Relaxed structures: ScMnCo

Shear strain was applied to ScMnCo between [010] and [001]. The strain is the decrease of the right angle between them, in hundredths of a radian. Indices refer to the conventional cell of the ordered crystal (Imma). Only the atoms relaxed in the strained cells.

ScMnCo (Imma), +1.12% shear strain between [010] and [001], spin-polarized, not the ground state, relaxed in PBEsol:
{"group": "C2/m", "cell": {"a": 8.525, "b": 4.552, "c": 4.991, "beta": 125.19}, "sites": [["Co", "2a", 0, 0, 0], ["Co", "2c", 0, 0, 0.5], ["Mn", "4e", 0.25, 0.25, 0], ["Sc", "4i", 0.1208, 0.5, 0.3703]]}

ScMnCo (Imma), +2.25% shear strain between [010] and [001], spin-polarized, not the ground state, relaxed in PBEsol:
{"group": "C2/m", "cell": {"a": 8.479, "b": 4.552, "c": 4.991, "beta": 124.76}, "sites": [["Co", "2a", 0, 0, 0], ["Co", "2c", 0, 0, 0.5], ["Mn", "4e", 0.25, 0.25, 0], ["Sc", "4i", 0.1208, 0.5, 0.3698]]}

ScMnCo (Imma), +3.38% shear strain between [010] and [001], spin-polarized, not the ground state, relaxed in PBEsol:
{"group": "C2/m", "cell": {"a": 8.434, "b": 4.552, "c": 4.992, "beta": 124.33}, "sites": [["Co", "2a", 0, 0, 0], ["Co", "2c", 0, 0, 0.5], ["Mn", "4e", 0.25, 0.25, 0], ["Sc", "4i", 0.1208, 0.5, 0.3693]]}
